Relaxed structures: SrSnV2O8

Biaxial strain was applied to SrSnV2O8 in the (11-20) plane. Positive strain is tensile. Indices refer to the conventional cell of the ordered crystal (P-3m1). The atoms and the rest of the lattice relaxed, so that the only stress is the imposed one.

SrSnV2O8 (P-3m1), -1.5% biaxial strain in the (11-20) plane, relaxed in r2SCAN:
{"group": "C2/m", "cell": {"a": 9.494, "b": 5.635, "c": 6.771, "beta": 90.0}, "sites": [["O", "4i", 0.1643, 0, 0.3106], ["O", "4i", 0.1663, 0.5, 0.0077], ["O", "8j", 0.0786, 0.2428, 0.6923], ["Sn", "2c", 0, 0, 0.5], ["Sr", "2a", 0, 0, 0], ["V", "4i", 0.163, 0.5, 0.7669]]}

SrSnV2O8 (P-3m1), -1.5% biaxial strain in the (11-20) plane, relaxed in PBEsol:
{"group": "C2/m", "cell": {"a": 9.493, "b": 5.637, "c": 6.741, "beta": 90.0}, "sites": [["O", "4i", 0.1638, 0, 0.3076], ["O", "4i", 0.166, 0.5, 0.0108], ["O", "8j", 0.0787, 0.2424, 0.6945], ["Sn", "2c", 0, 0, 0.5], ["Sr", "2a", 0, 0, 0], ["V", "4i", 0.163, 0.5, 0.769]]}

SrSnV2O8 (P-3m1), -3% biaxial strain in the (11-20) plane, relaxed in r2SCAN:
{"group": "C2/m", "cell": {"a": 9.349, "b": 5.71, "c": 6.668, "beta": 90.0}, "sites": [["O", "4i", 0.1658, 0.5, 0.0142], ["O", "4i", 0.1672, 0, 0.3113], ["O", "8j", 0.0762, 0.2431, 0.6946], ["Sn", "2c", 0, 0, 0.5], ["Sr", "2a", 0, 0, 0], ["V", "4i", 0.1588, 0.5, 0.77]]}

SrSnV2O8 (P-3m1), -3% biaxial strain in the (11-20) plane, relaxed in PBEsol:
{"group": "C2/m", "cell": {"a": 9.348, "b": 5.714, "c": 6.639, "beta": 90.0}, "sites": [["O", "4i", 0.1653, 0.5, 0.0174], ["O", "4i", 0.1667, 0, 0.3082], ["O", "8j", 0.0763, 0.2428, 0.6966], ["Sn", "2c", 0, 0, 0.5], ["Sr", "2a", 0, 0, 0], ["V", "4i", 0.1588, 0.5, 0.772]]}

SrSnV2O8 (P-3m1), -4.5% biaxial strain in the (11-20) plane, relaxed in r2SCAN:
{"group": "C2/m", "cell": {"a": 9.205, "b": 5.79, "c": 6.565, "beta": 90.0}, "sites": [["O", "4i", 0.1651, 0.5, 0.0207], ["O", "4i", 0.1705, 0, 0.3123], ["O", "8j", 0.0737, 0.2435, 0.6966], ["Sn", "2c", 0, 0, 0.5], ["Sr", "2a", 0, 0, 0], ["V", "4i", 0.1543, 0.5, 0.773]]}

SrSnV2O8 (P-3m1), -4.5% biaxial strain in the (11-20) plane, relaxed in PBEsol:
{"group": "C2/m", "cell": {"a": 9.204, "b": 5.795, "c": 6.536, "beta": 90.0}, "sites": [["O", "4i", 0.1644, 0.5, 0.0238], ["O", "4i", 0.1701, 0, 0.3092], ["O", "8j", 0.0739, 0.2432, 0.6986], ["Sn", "2c", 0, 0, 0.5], ["Sr", "2a", 0, 0, 0], ["V", "4i", 0.1541, 0.5, 0.775]]}

SrSnV2O8 (P-3m1), -4.5% biaxial strain in the (11-20) plane, other dimensions held, relaxed in r2SCAN:
{"group": "C2/m", "cell": {"a": 9.205, "b": 5.565, "c": 6.565, "beta": 90.0}, "sites": [["O", "4i", 0.1658, 0.5, 0.0287], ["O", "4i", 0.1662, 0, 0.3068], ["O", "8j", 0.0771, 0.2428, 0.697], ["Sn", "2c", 0, 0, 0.5], ["Sr", "2a", 0, 0, 0], ["V", "4i", 0.16, 0.5, 0.7799]]}

SrSnV2O8 (P-3m1), -4.5% biaxial strain in the (11-20) plane, other dimensions held, relaxed in PBEsol:
{"group": "C2/m", "cell": {"a": 9.204, "b": 5.564, "c": 6.536, "beta": 90.0}, "sites": [["O", "4i", 0.1654, 0.5, 0.0322], ["O", "4i", 0.1659, 0, 0.304], ["O", "8j", 0.0772, 0.2424, 0.699], ["Sn", "2c", 0, 0, 0.5], ["Sr", "2a", 0, 0, 0], ["V", "4i", 0.1599, 0.5, 0.7822]]}
